Relaxed structures: Sr4PbO5

In Sr4PbO5, one Pb atom in 4 was replaced by Sn, Sb or Bi. All runs used one cell of 40 atoms, in which the atoms and the lattice relaxed.

Sr4PbO5 (I4), relaxed in r2SCAN:
{"group": "I4", "cell": {"a": 8.15, "c": 5.218}, "sites": [["O", "2a", 0, 0, 0.0714], ["O", "8c", 0.1037, 0.3086, 0.4933], ["Pb", "2a", 0, 0, 0.4945], ["Sr", "8c", 0.1027, 0.3001, 0.9984]]}

Sn substituting for Pb in Sr4PbO5 (I4), 1 in 4, relaxed in r2SCAN:
{"group": "I4", "cell": {"a": 11.488, "c": 10.463}, "sites": [["O", "2a", 0, 0, 0.447], ["O", "2a", 0, 0, 0.9515], ["O", "4b", 0, 0.5, 0.2144], ["O", "8c", 0.1012, 0.2039, 0.2561], ["O", "8c", 0.1023, 0.2061, 0.7536], ["O", "8c", 0.1029, 0.706, 0.0041], ["O", "8c", 0.1031, 0.7059, 0.5049], ["Pb", "2a", 0, 0, 0.7465], ["Pb", "4b", 0, 0.5, 0.0036], ["Sn", "2a", 0, 0, 0.2532], ["Sr", "8c", 0.0975, 0.1995, 0.0018], ["Sr", "8c", 0.0988, 0.7019, 0.2521], ["Sr", "8c", 0.0989, 0.2018, 0.501], ["Sr", "8c", 0.0989, 0.7013, 0.7514]]}

Sn substituting for Pb in Sr4PbO5 (I4), 1 in 4, relaxed in PBEsol:
{"group": "I4", "cell": {"a": 11.423, "c": 10.361}, "sites": [["O", "2a", 0, 0, 0.4524], ["O", "2a", 0, 0, 0.9578], ["O", "4b", 0, 0.5, 0.2207], ["O", "8c", 0.1014, 0.2043, 0.2548], ["O", "8c", 0.1024, 0.2064, 0.7528], ["O", "8c", 0.1029, 0.7062, 0.0031], ["O", "8c", 0.103, 0.7062, 0.5038], ["Pb", "2a", 0, 0, 0.7476], ["Pb", "4b", 0, 0.5, 0.0037], ["Sn", "2a", 0, 0, 0.2535], ["Sr", "8c", 0.0976, 0.1998, 0.0013], ["Sr", "8c", 0.0988, 0.7019, 0.2515], ["Sr", "8c", 0.0988, 0.7013, 0.7509], ["Sr", "8c", 0.0989, 0.2018, 0.5004]]}

Sn substituting for Pb in Sr4PbO5 (I4), 1 in 4, relaxed in HSE06:
{"group": "I4", "cell": {"a": 11.475, "c": 10.467}, "sites": [["O", "2a", 0, 0, 0.4471], ["O", "2a", 0, 0, 0.9514], ["O", "4b", 0, 0.5, 0.2132], ["O", "8c", 0.101, 0.2035, 0.2564], ["O", "8c", 0.1021, 0.2058, 0.7539], ["O", "8c", 0.1026, 0.7058, 0.0044], ["O", "8c", 0.1028, 0.7056, 0.5053], ["Pb", "2a", 0, 0, 0.7477], ["Pb", "4b", 0, 0.5, 0.0042], ["Sn", "2a", 0, 0, 0.254], ["Sr", "8c", 0.0976, 0.1996, 0.0015], ["Sr", "8c", 0.0989, 0.7014, 0.751], ["Sr", "8c", 0.0989, 0.7021, 0.2517], ["Sr", "8c", 0.0991, 0.202, 0.5006]]}

Sb substituting for Pb in Sr4PbO5 (I4), 1 in 4, relaxed in r2SCAN:
40
Lattice="0.0004 -8.1808 5.217 -8.1499 -0.0136 5.1953 -0.02 -8.1733 -5.2052" pbc="T T T"
O -2.709 -9.115 -2.555
O -0.911 -5.473 -2.548
Sr -2.447 -9.017 -0.078
Pb -4.097 -12.233 0.047
O -4.901 -9.779 0.046
Sr -5.725 -7.355 -0.036
Sr -0.85 -5.697 -0.046
Pb -4.102 -4.095 0.036
Sr -0.867 -13.915 0.087
O -1.603 -11.405 0.061
O -3.229 -6.645 0.051
O -1.56 -3.238 0.073
O -4.134 -4.109 2.235
O -4.14 -12.242 2.252
Sr -3.183 -14.759 2.631
Sr -6.556 -13.109 2.627
Sr -1.666 -11.381 2.64
Sr -4.837 -9.839 2.626
Sb -7.722 -8.434 2.576
Pb -0.115 -8.105 2.592
Sr -3.27 -6.529 2.633
Sr -6.592 -4.918 2.636
Sr -1.71 -3.262 2.633
Sr -4.976 -1.638 2.603
O -7.461 -10.658 2.733
O -2.518 -8.958 2.651
O -5.739 -7.265 2.737
O -0.873 -5.688 2.66
O -7.984 -8.279 4.545
O -0.018 -8.163 4.737
O -4.935 -9.772 5.227
Sr -7.326 -2.442 5.18
O -6.606 -13.13 5.25
Sr -7.331 -10.683 5.285
Sr -2.428 -9.016 5.308
Sr -5.666 -7.323 5.292
O -3.225 -6.644 5.264
O -6.628 -4.928 5.28
O -7.352 -10.71 7.863
O -5.631 -7.288 7.862

Sb substituting for Pb in Sr4PbO5 (I4), 1 in 4, relaxed in PBEsol (doubtful: this method may have relaxed the cell to another structure than the given one):
40
Lattice="0.0132 -8.0667 5.1924 -8.0735 0.0084 5.1848 0.004 -8.0662 -5.1916" pbc="T T T"
O -2.553 -8.945 -2.527
O -0.842 -5.502 -2.528
Sr -5.664 -7.238 -0.057
Sr -0.82 -13.723 0.044
Pb -4.032 -12.094 0.009
Sr -2.419 -8.896 -0.04
Sr -0.832 -5.625 -0.023
Pb -4.038 -4.041 0.011
O -1.525 -11.254 0.057
O -4.859 -9.602 0.065
O -3.204 -6.528 0.079
O -1.527 -3.193 0.079
O -4.055 -12.092 2.252
O -4.057 -4.064 2.253
Pb -0.079 -8.027 2.548
Sr -3.139 -14.539 2.613
Sr -6.448 -12.93 2.604
Sr -1.604 -11.256 2.607
Sr -4.783 -9.71 2.609
Sb -7.817 -8.178 2.579
Sr -3.2 -6.442 2.609
Sr -6.497 -4.856 2.61
Sr -1.656 -3.193 2.615
Sr -4.885 -1.61 2.602
O -7.275 -10.271 2.692
O -2.483 -8.856 2.667
O -5.814 -7.359 2.702
O -0.849 -5.575 2.662
O -8.016 -8.073 4.568
Sr -7.244 -2.387 5.141
O -6.517 -12.918 5.229
Sr -2.392 -8.892 5.25
O -3.207 -6.528 5.238
Sr -7.224 -10.489 5.256
O -4.864 -9.598 5.255
Sr -5.621 -7.227 5.273
O -6.534 -4.853 5.27
O -7.23 -10.572 7.831
O -5.564 -7.178 7.833
O -8.06 -8.056 9.917

Bi substituting for Pb in Sr4PbO5 (I4), 1 in 4, relaxed in r2SCAN:
{"group": "I4", "cell": {"a": 11.471, "c": 10.554}, "sites": [["Bi", "2a", 0, 0, 0.2505], ["O", "2a", 0, 0, 0.0353], ["O", "2a", 0, 0, 0.4653], ["O", "4b", 0, 0.5, 0.2107], ["O", "8c", 0.0989, 0.1974, 0.2506], ["O", "8c", 0.1029, 0.7053, 0.5033], ["O", "8c", 0.103, 0.7052, 0], ["O", "8c", 0.1034, 0.2092, 0.7507], ["Pb", "2a", 0, 0, 0.7506], ["Pb", "4b", 0, 0.5, 0.0007], ["Sr", "8c", 0.0979, 0.1999, 0.5024], ["Sr", "8c", 0.0979, 0.1999, 0.9978], ["Sr", "8c", 0.098, 0.7007, 0.2487], ["Sr", "8c", 0.0995, 0.7017, 0.7488]]}

Bi substituting for Pb in Sr4PbO5 (I4), 1 in 4, relaxed in PBEsol:
{"group": "I4", "cell": {"a": 11.398, "c": 10.458}, "sites": [["Bi", "2a", 0, 0, 0.2502], ["O", "2a", 0, 0, 0.0327], ["O", "2a", 0, 0, 0.4682], ["O", "4b", 0, 0.5, 0.217], ["O", "8c", 0.099, 0.1978, 0.2503], ["O", "8c", 0.103, 0.7056, 0.9996], ["O", "8c", 0.103, 0.7055, 0.5026], ["O", "8c", 0.1034, 0.2095, 0.7502], ["Pb", "2a", 0, 0, 0.7496], ["Pb", "4b", 0, 0.5, 0.0013], ["Sr", "8c", 0.0979, 0.2, 0.9974], ["Sr", "8c", 0.0979, 0.2001, 0.5021], ["Sr", "8c", 0.098, 0.7008, 0.2486], ["Sr", "8c", 0.0994, 0.7019, 0.7486]]}

Bi substituting for Pb in Sr4PbO5 (I4), 1 in 4, relaxed in HSE06:
{"group": "I4", "cell": {"a": 11.454, "c": 10.558}, "sites": [["Bi", "2a", 0, 0, 0.2504], ["O", "2a", 0, 0, 0.0353], ["O", "2a", 0, 0, 0.4651], ["O", "4b", 0, 0.5, 0.2097], ["O", "8c", 0.0983, 0.1965, 0.2507], ["O", "8c", 0.1027, 0.7049, 0.5038], ["O", "8c", 0.1028, 0.7048, 0.0002], ["O", "8c", 0.1033, 0.2087, 0.7509], ["Pb", "2a", 0, 0, 0.7505], ["Pb", "4b", 0, 0.5, 0.0015], ["Sr", "8c", 0.098, 0.1998, 0.5021], ["Sr", "8c", 0.098, 0.1999, 0.9979], ["Sr", "8c", 0.0982, 0.7009, 0.2484], ["Sr", "8c", 0.0993, 0.702, 0.7486]]}
